Trigonal AgRuOS from first principles

This crystal was modelled from AgFeOSe (R3m; itself made from MnO by substitution) by replacing Se by S, then replacing Fe by Ru.

Method
Structure relaxed by PBE in the program VASP. Also run on that structure: r2SCAN (VASP). Relaxed separately: the machine-learned potential MACE-MPA-0.

Computing times, on virtual CPUs of a shared server
Method | k-points | One run
PBE (VASP) | 15×15×15 | 2.9 min on 6 CPUs
r2SCAN (VASP) | 15×15×15 | 8.3 min on 12 CPUs
MACE-MPA-0 | n/a | under 1 s on 1 CPU
One run is the wall time to compute the 4-atom cell from scratch, at fixed geometry with those k-points, plus any analysis of its bands, orbitals and charges, which differs between methods.

A machine-learned potential finds that this structure, once disturbed, distorts and gains at least 190 meV per atom. The density of states is a broadened average over interpolated bands, and can be 20% or more from the value at the Fermi level itself. The formation energy's elemental references include the S8 molecule. The Fermi velocity is from interpolated bands, which at times puts it 10 to 20% too low. Bulk AgRuOS was computed with parallel spins. At its relaxed geometry under PBE, one antiparallel start ends about 50 meV per magnetic atom higher, and no other order was tried.

Properties
Property | PBE | MACE-MPA-0 | r2SCAN
Formation energy (eV/atom) | −0.191 | n/a | n/a
Spin moment per atom (μB) | 0.26 | n/a | 0.25
Volume per atom (Å³) | 14.57 | 14.05 | n/a
Density of states at E_F (states/eV per atom) | 0.50 | n/a | 0.43
Mean Fermi velocity (10⁵ m/s) | 2.3 | n/a | 2.6

It has no band gap in PBE, and the states at the Fermi level are mainly Ru d.

Stability
At 0 K, MACE-MPA-0 finds it unstable, with imaginary vibration at the zone centre (down to 74i cm⁻¹).

Structure
The crystal is trigonal (R3m). Its primitive cell in POSCAR format:
AgRuOS
1.0
-1.5681 2.716 0
1.5681 2.716 0
-1.5681 -0.9053 -6.8407
O Ru S Ag
1 1 1 1
Direct
0.7664 0.4671 0.7007
0.494 0.012 0.5179
0.2293 0.5414 0.3121
0.0102 0.9795 0.9693